Relaxed structures: TiNbSiGe

In TiNbSiGe, every Ti atom was replaced by V or Ta. Each began in the structure of TiNbSiGe, and the atoms and the lattice relaxed within its symmetry.

TiNbSiGe (Pmm2), relaxed in PBEsol (our DFT code):
{"group": "Pmm2", "cell": {"a": 3.587, "b": 3.786, "c": 4.556}, "sites": [["Ge", "1b", 0, 0.5, 0.5681], ["Nb", "1c", 0.5, 0, 0.5365], ["Si", "1d", 0.5, 0.5, 0.0576], ["Ti", "1a", 0, 0, 0.0408]]}

TiNbSiGe (Pmm2), relaxed in r2SCAN (our DFT code):
{"group": "Pmm2", "cell": {"a": 3.615, "b": 3.791, "c": 4.617}, "sites": [["Ge", "1b", 0, 0.5, 0.5742], ["Nb", "1c", 0.5, 0, 0.5322], ["Si", "1d", 0.5, 0.5, 0.0587], ["Ti", "1a", 0, 0, 0.038]]}

TiNbSiGe (Pmm2), relaxed in r2SCAN-L (VASP):
{"group": "Pmm2", "cell": {"a": 3.598, "b": 3.806, "c": 4.666}, "sites": [["Ge", "1b", 0, 0.5, 0.5881], ["Nb", "1c", 0.5, 0, 0.5199], ["Si", "1d", 0.5, 0.5, 0.0657], ["Ti", "1a", 0, 0, 0.0293]]}

VNbSiGe (Pmm2), relaxed in AM05 (VASP):
{"group": "Pmm2", "cell": {"a": 3.072, "b": 3.994, "c": 4.813}, "sites": [["Ge", "1b", 0, 0.5, 0.6455], ["Nb", "1c", 0.5, 0, 0.4678], ["Si", "1d", 0.5, 0.5, 0.1078], ["V", "1a", 0, 0, 0.9819]]}

VNbSiGe (Pmm2), relaxed in r2SCAN (our DFT code):
{"group": "Pmm2", "cell": {"a": 3.192, "b": 3.957, "c": 4.795}, "sites": [["Ge", "1b", 0, 0.5, 0.6426], ["Nb", "1c", 0.5, 0, 0.4722], ["Si", "1d", 0.5, 0.5, 0.099], ["V", "1a", 0, 0, 0.9893]]}

VNbSiGe (Pmm2), relaxed in r2SCAN-L (VASP):
{"group": "Pmm2", "cell": {"a": 3.202, "b": 3.948, "c": 4.835}, "sites": [["Ge", "1b", 0, 0.5, 0.6451], ["Nb", "1c", 0.5, 0, 0.4695], ["Si", "1d", 0.5, 0.5, 0.0991], ["V", "1a", 0, 0, 0.9894]]}

VNbSiGe (Pmm2), relaxed in HSE03 (our DFT code):
{"group": "Pmm2", "cell": {"a": 3.17, "b": 3.962, "c": 4.772}, "sites": [["Ge", "1b", 0, 0.5, 0.6416], ["Nb", "1c", 0.5, 0, 0.4703], ["Si", "1d", 0.5, 0.5, 0.1024], ["V", "1a", 0, 0, 0.9887]]}

VNbSiGe (Pmm2), relaxed in HSE06 (our DFT code):
{"group": "Pmm2", "cell": {"a": 3.17, "b": 3.955, "c": 4.769}, "sites": [["Ge", "1b", 0, 0.5, 0.6417], ["Nb", "1c", 0.5, 0, 0.4702], ["Si", "1d", 0.5, 0.5, 0.102], ["V", "1a", 0, 0, 0.9892]]}

TaNbSiGe (Pmm2), relaxed in PBEsol (our DFT code):
{"group": "Pmm2", "cell": {"a": 3.188, "b": 4.055, "c": 4.986}, "sites": [["Ge", "1b", 0, 0.5, 0.6239], ["Nb", "1c", 0.5, 0, 0.474], ["Si", "1d", 0.5, 0.5, 0.1249], ["Ta", "1a", 0, 0, 0.9802]]}

TaNbSiGe (Pmm2), relaxed in AM05 (VASP):
{"group": "Pmm2", "cell": {"a": 3.165, "b": 4.066, "c": 4.974}, "sites": [["Ge", "1b", 0, 0.5, 0.6241], ["Nb", "1c", 0.5, 0, 0.4736], ["Si", "1d", 0.5, 0.5, 0.1258], ["Ta", "1a", 0, 0, 0.9795]]}

TaNbSiGe (Pmm2), relaxed in r2SCAN (our DFT code):
{"group": "Pmm2", "cell": {"a": 3.276, "b": 4.017, "c": 4.99}, "sites": [["Ge", "1b", 0, 0.5, 0.621], ["Nb", "1c", 0.5, 0, 0.4772], ["Si", "1d", 0.5, 0.5, 0.1202], ["Ta", "1a", 0, 0, 0.9847]]}

TaNbSiGe (Pmm2), relaxed in r2SCAN-L (VASP):
{"group": "Pmm2", "cell": {"a": 3.279, "b": 4.009, "c": 5.041}, "sites": [["Ge", "1b", 0, 0.5, 0.6235], ["Nb", "1c", 0.5, 0, 0.4746], ["Si", "1d", 0.5, 0.5, 0.1215], ["Ta", "1a", 0, 0, 0.9834]]}

TaNbSiGe (Pmm2), relaxed in HSE03 (our DFT code):
{"group": "Pmm2", "cell": {"a": 3.258, "b": 4.043, "c": 4.951}, "sites": [["Ge", "1b", 0, 0.5, 0.6204], ["Nb", "1c", 0.5, 0, 0.4768], ["Si", "1d", 0.5, 0.5, 0.1217], ["Ta", "1a", 0, 0, 0.9842]]}

TaNbSiGe (Pmm2), relaxed in HSE06 (our DFT code):
{"group": "Pmm2", "cell": {"a": 3.258, "b": 4.039, "c": 4.944}, "sites": [["Ge", "1b", 0, 0.5, 0.6204], ["Nb", "1c", 0.5, 0, 0.4768], ["Si", "1d", 0.5, 0.5, 0.1216], ["Ta", "1a", 0, 0, 0.9842]]}

VNbSiGe (Pmm2), held on the lattice of TiNbSiGe, relaxed in PBEsol (our DFT code):
{"group": "Pmm2", "cell": {"a": 3.581, "b": 3.79, "c": 4.561}, "sites": [["Ge", "1b", 0, 0.5, 0.6091], ["Nb", "1c", 0.5, 0, 0.5036], ["Si", "1d", 0.5, 0.5, 0.0724], ["V", "1a", 0, 0, 0.018]]}

VNbSiGe (Pmm2), held on the lattice of TiNbSiGe, relaxed in AM05 (VASP):
{"group": "Pmm2", "cell": {"a": 3.578, "b": 3.791, "c": 4.532}, "sites": [["Ge", "1b", 0, 0.5, 0.6042], ["Nb", "1c", 0.5, 0, 0.5084], ["Si", "1d", 0.5, 0.5, 0.0699], ["V", "1a", 0, 0, 0.0206]]}

VNbSiGe (Pmm2), held on the lattice of TiNbSiGe, relaxed in r2SCAN (our DFT code):
{"group": "Pmm2", "cell": {"a": 3.615, "b": 3.792, "c": 4.616}, "sites": [["Ge", "1b", 0, 0.5, 0.6142], ["Nb", "1c", 0.5, 0, 0.4986], ["Si", "1d", 0.5, 0.5, 0.071], ["V", "1a", 0, 0, 0.0191]]}

VNbSiGe (Pmm2), held on the lattice of TiNbSiGe, relaxed in r2SCAN-L (VASP):
{"group": "Pmm2", "cell": {"a": 3.623, "b": 3.787, "c": 4.648}, "sites": [["Ge", "1b", 0, 0.5, 0.6185], ["Nb", "1c", 0.5, 0, 0.4939], ["Si", "1d", 0.5, 0.5, 0.0734], ["V", "1a", 0, 0, 0.0172]]}

VNbSiGe (Pmm2), held on the lattice of TiNbSiGe, relaxed in HSE03 (our DFT code):
{"group": "Pmm2", "cell": {"a": 3.598, "b": 3.789, "c": 4.606}, "sites": [["Ge", "1b", 0, 0.5, 0.6119], ["Nb", "1c", 0.5, 0, 0.4968], ["Si", "1d", 0.5, 0.5, 0.0737], ["V", "1a", 0, 0, 0.0206]]}

VNbSiGe (Pmm2), held on the lattice of TiNbSiGe, relaxed in HSE06 (our DFT code):
{"group": "Pmm2", "cell": {"a": 3.595, "b": 3.785, "c": 4.605}, "sites": [["Ge", "1b", 0, 0.5, 0.6121], ["Nb", "1c", 0.5, 0, 0.4962], ["Si", "1d", 0.5, 0.5, 0.0737], ["V", "1a", 0, 0, 0.0209]]}
